Computed properties of K2NaRhH6 (P-3m1)

The starting structure is a calculated one from the Alexandria database (agm004939057).

r2SCAN: meta-GGA DFT (our DFT code), gave the structure
HSE06: hybrid DFT (our DFT code), relaxed for itself
PBEsol: plane-wave DFT (VASP), relaxed for itself
MACE-MPA-0: machine-learned potential, relaxed for itself

Computing times, on virtual CPUs of a shared AMD EPYC server
Method | k-points | One run
r2SCAN (our DFT code) | 5×5×4 | 20 s on 1 CPU
PBEsol (VASP) | 5×5×4 | not given
r2SCAN (our DFT code, second run) | 5×5×4 | 34 s on 1 CPU
MS1 (VASP) | 5×5×4 | not given
DD-RSH-CAM (VASP) | 3×3×3 | not given
HSE06 (our DFT code) | 3×3×3 | 29 s on 1 CPU
MACE-MPA-0 | n/a | under 1 s on 1 CPU
PBEsol+DMFT (w2dynamics) | 6×6×6 | not given
One run is the wall time to compute the 10-atom cell from scratch, at fixed geometry with those k-points, plus any analysis of its bands, orbitals and charges, which differs between methods. One run of DD-RSH-CAM (VASP) leaves out the run for its permittivity. Semilocal runs correct the energies, forces and stresses of HSE06 (our DFT code) for a coarse k-mesh, and a single run's time leaves them out. DMFT's k-points and times are for primitive cells, which can have fewer atoms, and one run covers its bands and all the iterations of its loop.

The HSE06 k-mesh is coarse, which can put its gap about 0.05 eV off.

{"space_group": "P-3m1 (No. 164)", "abc_angstrom": [5.821, 5.821, 5.624], "angles": [90, 90, 120], "sites": [["H", "6i", 0.2714, 0.1357, 0.3292], ["Na", "1a", 0, 0, 0], ["K", "2d", 0.3333, 0.6667, 0.345], ["Rh", "1b", 0, 0, 0.5]]}

At 0 K, r2SCAN finds no imaginary vibration at the zone centre.

Property | r2SCAN | HSE06 | PBEsol | MACE-MPA-0
Band gap (eV) | 3.30 | 4.45 | 2.94 | n/a
Formation energy (eV/atom) | −0.414 | −0.424 | −0.371 | −0.374
Volume per atom (Å³) | 16.50 | 16.77 | 16.31 | 16.56
Mean static permittivity | 5.6 | n/a | 6.1 | n/a
Bulk modulus (GPa) | n/a | 14 | 14 | 14
Harmonic-mean electron mass (m_e) | 0.771 | 0.745 | 0.780 | n/a
Long-wavelength refractive index | 1.64 | n/a | 1.69 | n/a
Shear modulus (GPa) | n/a | 10 | 10 | 8
Debye temperature from elasticity (K) | n/a | 280 | 277 | 246

In r2SCAN the gap is nearly direct; the valence edge is mainly Rh d; the conduction edge is mainly H s, K s and Rh d. The hybrid DD-RSH-CAM in the program VASP disagrees on the band gap, giving 6.40 eV. Dynamical mean-field theory (PBEsol+DMFT in w2dynamics; U = 4.5 eV and J = 0.67 eV on Rh d) describes the paramagnet at 600 K. Such results depend on U and J, and a gap is typically 0.6 eV off. The paramagnet is an insulator, whose states are 60% Rh d just below the gap and 19% just above. It has a gap of about 3.4 eV and no large unscreened d moment.